Relaxed structures: Si5Ge3Sn2

In Si5Ge3Sn2, a fraction x of the Sn atoms was replaced by C. Every composition used one cell of 10 atoms with 2 of these sites, and the atoms and the lattice relaxed.

Si5Ge3Sn2 (Cm), relaxed in r2SCAN (VASP):
{"group": "Cm", "cell": {"a": 13.436, "b": 4.04, "c": 9.936, "beta": 119.51}, "sites": [["Ge", "2a", 0.1995, 0, 0.3047], ["Ge", "2a", 0.3129, 0.5, 0.6946], ["Ge", "2a", 0.491, 0.5, 0.4877], ["Si", "2a", 0.0056, 0, 0.2579], ["Si", "2a", 0.0998, 0.5, 0.9168], ["Si", "2a", 0.1886, 0, 0.0541], ["Si", "2a", 0.2987, 0.5, 0.4433], ["Si", "2a", 0.4043, 0, 0.8388], ["Sn", "2a", 0.1044, 0.5, 0.6583], ["Sn", "2a", 0.3953, 0, 0.094]]}

Si5Ge3Sn2 (Cm), relaxed in PBEsol (VASP):
{"group": "Cm", "cell": {"a": 13.41, "b": 4.033, "c": 9.917, "beta": 119.52}, "sites": [["Ge", "2a", 0.1996, 0, 0.3048], ["Ge", "2a", 0.313, 0.5, 0.6945], ["Ge", "2a", 0.491, 0.5, 0.4877], ["Si", "2a", 0.0055, 0, 0.2576], ["Si", "2a", 0.1, 0.5, 0.9171], ["Si", "2a", 0.1886, 0, 0.0543], ["Si", "2a", 0.2985, 0.5, 0.443], ["Si", "2a", 0.4042, 0, 0.8386], ["Sn", "2a", 0.1046, 0.5, 0.6589], ["Sn", "2a", 0.395, 0, 0.0935]]}

Si5Ge3SnC (Cm), relaxed in PBEsol (VASP):
{"group": "Cm", "cell": {"a": 12.588, "b": 3.823, "c": 9.354, "beta": 118.98}, "sites": [["C", "2a", 0.3974, 0, 0.3374], ["Ge", "2a", 0.2286, 0, 0.3111], ["Ge", "2a", 0.2916, 0.5, 0.7063], ["Ge", "2a", 0.4774, 0.5, 0.451], ["Si", "2a", 0.1069, 0.5, 0.176], ["Si", "2a", 0.1941, 0, 0.5436], ["Si", "2a", 0.3207, 0.5, 0.9794], ["Si", "2a", 0.408, 0, 0.1414], ["Si", "2a", 0.48, 0.5, 0.7083], ["Sn", "2a", 0.0952, 0.5, 0.8954]]}

Si5Ge3C2 (Cm), relaxed in r2SCAN (VASP):
{"group": "Cm", "cell": {"a": 12.014, "b": 3.571, "c": 8.854, "beta": 119.82}, "sites": [["C", "2a", 0.0946, 0.5, 0.8949], ["C", "2a", 0.4062, 0, 0.3492], ["Ge", "2a", 0.2202, 0, 0.2858], ["Ge", "2a", 0.3051, 0.5, 0.7208], ["Ge", "2a", 0.4892, 0.5, 0.4826], ["Si", "2a", 0.0175, 0, 0.7757], ["Si", "2a", 0.0947, 0.5, 0.1132], ["Si", "2a", 0.202, 0, 0.5375], ["Si", "2a", 0.2737, 0.5, 0.963], ["Si", "2a", 0.3968, 0, 0.1273]]}

Si5Ge3C2 (Cm), relaxed in PBEsol (VASP):
{"group": "Cm", "cell": {"a": 12.004, "b": 3.553, "c": 8.837, "beta": 119.85}, "sites": [["C", "2a", 0.0929, 0.5, 0.6491], ["C", "2a", 0.4068, 0, 0.1074], ["Ge", "2a", 0.0113, 0, 0.5172], ["Ge", "2a", 0.1937, 0, 0.2772], ["Ge", "2a", 0.2786, 0.5, 0.7148], ["Si", "2a", 0.1024, 0.5, 0.8711], ["Si", "2a", 0.2277, 0, 0.0368], ["Si", "2a", 0.2986, 0.5, 0.4637], ["Si", "2a", 0.4068, 0, 0.8895], ["Si", "2a", 0.4813, 0.5, 0.2234]]}
